Relaxed structures from a DFT study of Li on Ga's site in Ga2O3 (C2/m)

They can include metastable forms and reference structures, such as a clean host or a free molecule. Learned potentials proposed many of the starting structures, and made any amorphous part.

A periodic cell (Ga31LiO48, charge +1, net moment 3 μB), relaxed in DD-RSH-CAM:
80
Lattice="7.5168 1.5199 -5.6385 -6.1282 7.5993 -0.0024 4.7396 7.5993 5.6432" pbc="T T T"
O 3.456 6.074 -5.257
Ga 5.22 3.043 -4.64
Ga 5.35 6.076 -4.613
O 7.239 3.067 -4.342
O 1.108 7.571 -4.344
Li 2.227 9.117 -4.123
Ga 2.163 6.032 -3.96
O 5.047 1.525 -3.467
O 5.022 4.542 -3.449
O 5.018 7.587 -3.44
O 2.488 3.005 -2.198
O 2.508 6.072 -2.184
O 8.618 7.609 -2.204
O 2.442 9.12 -2.191
O 2.507 12.156 -2.182
Ga 5.437 4.553 -1.666
Ga -0.661 6.075 -1.669
Ga 5.437 7.589 -1.663
Ga -0.681 9.125 -1.684
Ga 5.439 10.65 -1.663
O 0.304 4.551 -1.365
O 6.409 6.07 -1.359
O 0.336 7.614 -1.448
O 6.394 9.118 -1.364
O 0.335 10.634 -1.443
O 6.399 12.17 -1.349
Ga 8.292 9.132 -1.064
Ga 2.227 1.469 -1.025
Ga 2.207 4.52 -1.044
Ga 8.309 6.096 -1.048
Ga 2.187 7.534 -0.948
Ga 2.184 10.705 -0.938
O 4.087 4.56 -0.381
O -1.987 6.034 -0.385
O 4.066 7.616 -0.382
O 10.168 9.123 -0.37
O -1.991 9.164 -0.395
O 4.068 10.631 -0.383
O 4.055 13.689 -0.371
O -3.97 7.599 0.257
O 2.074 3.042 0.38
O 2.042 6.078 0.393
O 8.128 7.602 0.358
O 2.032 9.118 0.388
O 8.125 10.64 0.376
O 2.04 12.168 0.4
Ga -2.22 7.593 1.027
Ga -2.17 10.632 1.032
Ga 3.831 15.208 1.007
Ga 3.929 6.068 1.062
Ga 3.918 9.121 1.059
Ga 3.946 12.18 1.058
O -0.292 7.604 1.325
O -0.27 10.654 1.337
O -0.26 4.545 1.37
O 5.82 6.073 1.357
O 5.808 9.121 1.36
O 5.85 12.168 1.373
Ga 6.774 7.6 1.639
Ga 0.782 3.08 1.682
Ga 0.665 6.09 1.663
Ga 0.665 9.122 1.665
Ga 6.783 10.625 1.674
Ga 0.679 12.174 1.685
O 3.627 4.557 2.212
O 3.645 7.597 2.23
O -2.499 9.12 2.197
O 3.635 10.65 2.212
O 3.644 13.706 2.196
O 1.088 9.134 3.44
O 1.109 15.197 3.384
O 1.084 12.189 3.459
Ga 4.043 7.603 4.021
Ga 4.049 10.641 3.996
Ga -2.092 12.167 3.992
O 4.993 9.122 4.425
O -1.142 13.68 4.428
Ga 0.789 10.662 4.593
Ga 0.837 13.725 4.623
O 2.676 10.624 5.263

A periodic cell (Ga31LiO48, net moment 2 μB), relaxed in DD-RSH-CAM:
80
Lattice="7.5168 1.5199 -5.6385 -6.1282 7.5993 -0.0024 4.7396 7.5993 5.6432" pbc="T T T"
O 3.449 6.067 -5.264
Ga 5.222 3.035 -4.637
Ga 5.353 6.071 -4.618
O 7.248 3.048 -4.33
O 1.116 7.593 -4.332
Ga 2.157 6.04 -3.969
Li 2.265 9.12 -3.977
O 5.035 1.521 -3.468
O 5.018 4.541 -3.456
O 5.034 7.574 -3.449
O 2.477 3.022 -2.192
O 2.523 6.08 -2.198
O 8.607 7.599 -2.21
O 2.52 12.154 -2.197
O 2.527 9.12 -2.136
Ga 5.427 4.556 -1.667
Ga -0.681 6.072 -1.676
Ga 5.411 7.596 -1.663
Ga -0.65 9.123 -1.688
Ga 5.413 10.646 -1.662
O 0.297 4.556 -1.368
O 6.399 6.076 -1.371
O 0.301 7.588 -1.424
O 6.381 9.119 -1.366
O 0.304 10.655 -1.42
O 6.391 12.168 -1.357
Ga 2.216 7.645 -1.066
Ga 8.279 9.117 -1.066
Ga 2.216 10.593 -1.062
Ga 2.232 1.478 -1.014
Ga 2.199 4.556 -1.036
Ga 8.299 6.071 -1.049
O 4.083 4.565 -0.38
O -2.004 6.022 -0.388
O 10.164 9.122 -0.371
O -1.989 9.163 -0.402
O 4.058 13.702 -0.381
O 4.095 7.588 -0.339
O 4.095 10.663 -0.343
O -3.979 7.601 0.269
O 2.075 3.045 0.376
O 2.042 6.079 0.373
O 8.121 7.604 0.358
O 2.043 9.115 0.437
O 8.119 10.639 0.378
O 2.043 12.172 0.373
Ga 3.917 6.086 1.044
Ga -2.23 7.599 1.039
Ga -2.162 10.64 1.021
Ga 3.928 12.164 1.034
Ga 3.834 15.205 1.004
Ga 3.905 9.12 1.06
O -0.302 7.601 1.343
O -0.256 4.541 1.357
O 5.823 6.067 1.366
O 5.806 9.122 1.376
O -0.27 10.656 1.352
O 5.845 12.175 1.374
Ga 0.678 6.091 1.642
Ga 6.767 7.597 1.643
Ga 0.784 3.074 1.671
Ga 0.664 9.119 1.668
Ga 6.775 10.632 1.679
Ga 0.702 12.17 1.663
O 3.622 4.564 2.203
O 3.649 7.596 2.25
O -2.484 9.137 2.191
O 3.631 10.649 2.225
O 3.633 13.699 2.183
O 1.081 9.125 3.449
O 1.105 15.199 3.391
O 1.084 12.184 3.452
Ga 4.049 7.602 4.034
Ga 4.052 10.64 3.999
Ga -2.094 12.168 3.98
O 4.996 9.125 4.426
O -1.139 13.675 4.424
Ga 0.78 10.659 4.589
Ga 0.829 13.724 4.629
O 2.675 10.616 5.263

A periodic cell (Ga31LiO48, charge -1, net moment 1 μB), relaxed in DD-RSH-CAM:
80
Lattice="7.5168 1.5199 -5.6385 -6.1282 7.5993 -0.0024 4.7396 7.5993 5.6432" pbc="T T T"
O 3.433 6.086 -5.257
Ga 5.365 3.04 -4.584
Ga 5.321 6.078 -4.602
O 7.176 3.051 -4.29
O 1.047 7.579 -4.289
Li 2.064 9.116 -4.148
Ga 8.176 4.486 -3.983
Ga 2.052 6.147 -3.977
O 4.94 1.523 -3.439
O 4.969 4.578 -3.428
O 5.011 7.603 -3.43
O 2.513 3.025 -2.187
O 2.492 6.07 -2.18
O 8.629 7.605 -2.204
O 2.451 9.119 -2.195
O 2.497 12.162 -2.192
Ga 5.436 4.564 -1.668
Ga -0.682 6.074 -1.67
Ga 5.448 7.596 -1.661
Ga -0.693 9.128 -1.691
Ga 5.453 10.64 -1.658
O 0.294 4.554 -1.366
O 6.417 6.08 -1.355
O 0.293 7.611 -1.372
O 6.418 9.116 -1.356
O 0.299 10.64 -1.37
O 6.413 12.158 -1.35
Ga 2.208 1.476 -1.022
Ga 2.2 4.533 -1.039
Ga 8.336 6.09 -1.044
Ga 2.171 7.531 -0.978
Ga 8.339 9.129 -1.03
Ga 2.176 10.708 -0.979
O 4.091 4.574 -0.37
O -2.001 6.044 -0.374
O 4.071 7.621 -0.39
O 10.2 9.119 -0.391
O -2 9.169 -0.375
O 4.072 10.611 -0.393
O 4.076 13.644 -0.387
O -3.997 7.605 0.255
O 2.051 3.045 0.381
O 2.043 6.08 0.398
O 8.188 7.592 0.353
O 2.036 9.116 0.39
O 8.182 10.646 0.376
O 2.042 12.154 0.395
Ga -2.241 7.596 1.021
Ga -2.195 10.635 1.034
Ga 3.943 6.073 1.061
Ga 3.937 9.12 1.057
Ga 3.955 12.174 1.054
Ga 3.977 15.207 1.063
O 5.852 6.09 1.345
O 5.855 9.133 1.345
O -0.286 4.54 1.378
O -0.3 7.595 1.357
O -0.278 10.649 1.368
O 5.856 12.164 1.378
Ga 6.841 7.612 1.639
Ga 0.661 6.065 1.665
Ga 0.672 9.114 1.667
Ga 6.844 10.651 1.674
Ga 0.688 12.171 1.689
O 3.642 4.556 2.206
O 3.64 7.598 2.204
O -2.494 9.118 2.205
O 3.63 10.646 2.197
O 3.586 13.661 2.211
O 1.099 9.129 3.442
O 1.155 15.196 3.389
O 1.106 12.173 3.459
Ga 4.062 7.603 4.004
Ga 4.05 10.639 3.986
Ga -2.074 12.159 3.99
O 5.035 9.124 4.243
O -1.097 13.678 4.245
Ga 0.809 10.654 4.625
Ga 0.817 13.721 4.629
O 2.687 10.658 5.251

A periodic cell (Ga31LiO48, charge -2), relaxed in DD-RSH-CAM:
80
Lattice="7.5168 1.5199 -5.6385 -6.1282 7.5993 -0.0024 4.7396 7.5993 5.6432" pbc="T T T"
O 3.429 6.081 -5.26
Ga 5.363 3.034 -4.581
Ga 5.323 6.074 -4.606
O 7.171 3.06 -4.312
O 1.04 7.572 -4.309
Ga 8.175 4.484 -3.995
Ga 2.044 6.15 -3.983
Li 2.068 9.119 -3.989
O 4.94 1.52 -3.439
O 4.964 4.577 -3.434
O 5.028 7.59 -3.439
O 2.505 3.037 -2.183
O 2.507 6.077 -2.195
O 8.619 7.599 -2.212
O 2.506 12.159 -2.211
O 2.538 9.118 -2.13
Ga 5.431 4.564 -1.67
Ga -0.693 6.073 -1.677
Ga 5.424 7.6 -1.66
Ga -0.663 9.126 -1.696
Ga 5.427 10.637 -1.654
O 0.292 4.559 -1.365
O 6.41 6.082 -1.366
O 0.27 7.591 -1.358
O 6.405 9.117 -1.357
O 0.28 10.656 -1.357
O 6.406 12.157 -1.353
Ga 8.327 6.067 -1.051
Ga 2.204 7.639 -1.095
Ga 2.21 10.601 -1.1
Ga 2.214 1.483 -1.008
Ga 2.198 4.563 -1.034
Ga 8.327 9.116 -1.033
O 4.09 4.572 -0.371
O -2.013 6.036 -0.379
O 10.189 9.12 -0.393
O -1.997 9.169 -0.385
O 4.07 13.652 -0.401
O 4.104 7.585 -0.343
O 4.101 10.65 -0.346
O -3.999 7.605 0.265
O 2.055 3.048 0.381
O 2.046 6.076 0.383
O 8.179 7.594 0.356
O 2.047 9.111 0.441
O 8.174 10.647 0.38
O 2.046 12.16 0.37
Ga 3.934 6.093 1.048
Ga -2.252 7.602 1.034
Ga -2.187 10.64 1.024
Ga 3.941 12.157 1.034
Ga 3.924 9.118 1.062
Ga 3.973 15.201 1.058
O -0.282 4.541 1.363
O 5.856 6.083 1.351
O -0.308 7.593 1.366
O 5.852 9.132 1.358
O -0.277 10.653 1.374
O 5.851 12.166 1.381
Ga 0.672 6.067 1.645
Ga 6.833 7.609 1.644
Ga 0.668 9.112 1.669
Ga 6.834 10.654 1.68
Ga 0.709 12.168 1.668
O 3.641 4.565 2.198
O 3.643 7.599 2.23
O -2.479 9.134 2.202
O 3.626 10.644 2.215
O 3.577 13.653 2.201
O 1.148 15.198 3.397
O 1.088 9.123 3.451
O 1.101 12.17 3.452
Ga 4.069 7.603 4.026
Ga 4.055 10.639 3.994
Ga -2.076 12.161 3.981
O -1.096 13.674 4.25
O 5.04 9.127 4.251
Ga 0.8 10.654 4.62
Ga 0.81 13.721 4.639
O 2.68 10.658 5.246

A periodic cell (Ga31LiO48, charge -1, net moment 1 μB), relaxed in DD-RSH-CAM:
80
Lattice="7.5168 1.5199 -5.6385 -6.1282 7.5993 -0.0024 4.7396 7.5993 5.6432" pbc="T T T"
O 3.428 6.071 -5.263
Ga 5.215 3.033 -4.632
Ga 5.323 6.075 -4.614
O 7.234 3.052 -4.325
O 1.047 7.582 -4.314
Ga 2.037 6.146 -3.993
Li 2.173 9.022 -3.979
O 4.982 1.547 -3.455
O 5.028 4.545 -3.452
O 5.033 7.578 -3.442
O 2.474 3.026 -2.186
O 2.515 6.074 -2.208
O 8.618 7.597 -2.214
O 2.517 12.154 -2.2
O 2.54 9.125 -2.134
Ga 5.441 4.56 -1.666
Ga -0.695 6.071 -1.677
Ga 5.417 7.596 -1.659
Ga -0.653 9.122 -1.695
Ga 5.418 10.638 -1.66
O 0.29 4.556 -1.36
O 6.413 6.08 -1.372
O 0.277 7.586 -1.365
O 6.391 9.115 -1.357
O 0.308 10.653 -1.422
O 6.391 12.164 -1.364
Ga 2.208 7.636 -1.102
Ga 8.302 9.11 -1.053
Ga 2.222 10.59 -1.064
Ga 2.234 1.476 -1.011
Ga 2.203 4.57 -1.049
Ga 8.323 6.078 -1.033
O 4.094 4.565 -0.386
O -2.012 6.026 -0.377
O -1.987 9.174 -0.397
O 10.174 9.153 -0.379
O 4.064 13.666 -0.399
O 4.097 7.58 -0.342
O 4.102 10.652 -0.338
O -3.991 7.603 0.27
O 2.07 3.046 0.376
O 2.046 6.072 0.376
O 8.178 7.608 0.357
O 2.044 9.118 0.436
O 8.117 10.65 0.374
O 2.045 12.155 0.365
Ga 3.928 6.092 1.048
Ga -2.244 7.598 1.035
Ga -2.162 10.642 1.013
Ga 3.93 12.161 1.039
Ga 3.915 9.113 1.056
Ga 3.977 15.196 1.056
O 5.848 6.082 1.347
O -0.266 4.544 1.36
O -0.31 7.604 1.363
O 5.828 9.12 1.377
O -0.266 10.659 1.35
O 5.83 12.174 1.378
Ga 0.676 6.091 1.639
Ga 6.826 7.604 1.638
Ga 0.778 3.075 1.671
Ga 0.671 9.119 1.67
Ga 6.779 10.653 1.682
Ga 0.711 12.175 1.667
O 3.63 4.56 2.19
O 3.641 7.605 2.24
O -2.475 9.14 2.192
O 3.633 10.634 2.226
O 3.571 13.662 2.201
O 1.104 12.173 3.45
O 1.128 15.207 3.396
O 1.075 9.129 3.455
Ga 4.058 7.602 4.03
Ga 4.047 10.641 4.002
Ga -2.088 12.169 3.975
O -1.1 13.678 4.251
O 5.002 9.129 4.424
Ga 0.774 10.667 4.605
Ga 0.811 13.721 4.636
O 2.674 10.622 5.268

A periodic cell (Ga31LiO48, charge +3, net moment 1 μB), relaxed in DD-RSH-CAM:
80
Lattice="7.5168 1.5199 -5.6385 -6.1282 7.5993 -0.0024 4.7396 7.5993 5.6432" pbc="T T T"
O 3.492 6.125 -5.251
Ga 5.415 6.128 -4.753
Ga 5.127 3.007 -4.667
O 7.161 3.091 -4.139
Li 3.218 8.062 -3.996
Ga 8.369 4.589 -3.876
O 1.457 9.474 -3.766
Ga 2.821 5.371 -3.737
O 5.036 1.511 -3.47
O 4.95 7.612 -3.494
O 4.67 4.597 -3.426
O 2.311 9.473 -2.842
O 2.488 2.96 -2.203
O 8.598 7.607 -2.171
O 2.529 6.026 -2.098
O 2.52 12.21 -2.107
Ga -0.576 6.082 -1.697
Ga 5.381 7.613 -1.694
Ga -0.663 9.14 -1.683
Ga 5.403 10.658 -1.685
Ga 5.335 4.578 -1.643
Ga 5.426 13.685 -1.595
O 0.4 7.644 -1.472
O 0.293 10.697 -1.451
O 6.333 6.081 -1.399
O 6.363 9.125 -1.405
O 0.294 4.518 -1.337
O 6.394 12.158 -1.342
Ga 8.246 9.144 -1.093
Ga 2.195 1.421 -1.046
Ga 2.164 4.43 -0.972
Ga 8.251 6.125 -1.017
Ga 2.133 7.416 -0.818
Ga 2.114 10.844 -0.833
O 3.974 7.692 -0.464
O -1.918 6.043 -0.431
O -1.977 9.145 -0.407
O 4.028 10.665 -0.404
O 4.034 4.521 -0.323
O 10.154 9.09 -0.344
O 4.075 13.726 -0.308
O -3.934 7.549 0.209
O 8.034 7.58 0.349
O 1.986 9.157 0.275
O 2.046 2.984 0.395
O 8.071 10.594 0.365
O 2.001 6.015 0.461
O 2.023 12.243 0.451
Ga -2.142 7.648 0.926
Ga 3.861 9.121 1.012
Ga -2.175 10.615 1.049
Ga 3.665 15.207 0.998
Ga 4.052 12.211 1.064
Ga 3.86 5.997 1.163
O -0.262 7.582 1.311
O 5.725 9.024 1.301
O -0.273 10.635 1.344
O -0.29 4.474 1.434
O 5.74 6.013 1.36
O 5.992 12.113 1.429
Ga 6.684 7.528 1.626
Ga 0.624 6.046 1.719
Ga 0.671 9.114 1.652
Ga 6.707 10.458 1.678
Ga 0.655 12.155 1.705
O 3.554 7.588 2.197
O -2.501 9.101 2.17
O 3.651 10.671 2.177
O 3.768 13.747 2.176
O 3.562 4.497 2.271
O 1.137 15.18 3.327
O 1.116 9.133 3.424
O 1.112 12.175 3.465
Ga 4.008 7.585 3.995
Ga 4.043 10.609 3.974
O 4.993 9.089 4.314
O -1.135 13.688 4.366
Ga 0.766 10.653 4.548
Ga 0.828 13.736 4.542
O 2.687 10.581 5.313

A periodic cell (Ga31LiO48, charge +2), relaxed in r2SCAN:
80
Lattice="7.5168 1.5199 -5.6385 -6.1282 7.5993 -0.0024 4.7396 7.5993 5.6432" pbc="T T T"
O 3.487 6.088 -5.349
Ga 5.413 6.111 -4.732
Ga 5.201 3.006 -4.64
O 7.184 2.943 -4.087
Ga 8.339 4.46 -3.908
Ga 2.776 5.471 -3.791
Li 3.093 8.406 -3.813
O 4.88 1.509 -3.471
O 4.879 7.598 -3.495
O 4.65 4.629 -3.448
O 1.323 9.302 -3.391
O 2.406 9.407 -2.424
O 2.536 2.997 -2.213
O 8.679 7.596 -2.193
O 2.518 6.093 -2.13
O 2.594 12.196 -2.15
Ga 5.322 4.604 -1.67
Ga -0.606 6.091 -1.704
Ga 5.383 7.62 -1.707
Ga -0.675 9.164 -1.723
Ga 5.4 10.65 -1.698
O 0.347 7.65 -1.462
O 0.292 4.533 -1.353
O 6.361 6.092 -1.431
O 6.393 9.124 -1.425
O 0.245 10.73 -1.415
O 6.416 12.15 -1.383
Ga 2.211 1.443 -1.053
Ga 8.282 9.127 -1.096
Ga 2.16 4.48 -0.986
Ga 8.277 6.095 -1.046
Ga 2.128 10.757 -0.954
Ga 2.134 7.527 -0.895
O -1.932 6.046 -0.409
O 4.008 7.674 -0.431
O -1.977 9.15 -0.403
O 4.061 10.65 -0.382
O 4.03 4.553 -0.336
O 10.2 9.077 -0.324
O 4.103 13.72 -0.32
O -3.985 7.568 0.217
O 8.044 7.574 0.311
O 1.986 9.142 0.308
O 8.108 10.6 0.329
O 2.034 2.986 0.358
O 1.991 6.05 0.403
O 2.04 12.213 0.387
Ga -2.163 7.633 0.919
Ga 3.868 9.124 1.03
Ga -2.188 10.619 1.034
Ga 4.033 12.192 1.025
Ga 3.694 15.206 0.996
Ga 3.859 6.032 1.11
O 5.755 6.011 1.345
O -0.286 7.547 1.339
O 5.749 9.042 1.315
O -0.286 4.424 1.434
O -0.289 10.622 1.367
O 5.972 12.134 1.403
Ga 6.718 7.531 1.626
Ga 0.651 6.003 1.699
Ga 0.666 9.088 1.659
Ga 6.763 10.486 1.66
Ga 0.693 12.141 1.669
O 3.526 4.515 2.234
O 3.54 7.592 2.205
O -2.555 9.094 2.163
O 3.607 10.674 2.176
O 3.72 13.73 2.166
O 1.196 15.178 3.332
O 1.198 9.119 3.417
O 1.197 12.17 3.429
Ga 4.031 7.581 3.996
Ga 4.048 10.613 3.96
Ga -2.088 12.157 3.999
O 5.018 9.097 4.298
O -1.112 13.671 4.353
Ga 0.798 10.646 4.539
Ga 0.831 13.722 4.554
O 2.734 10.566 5.324
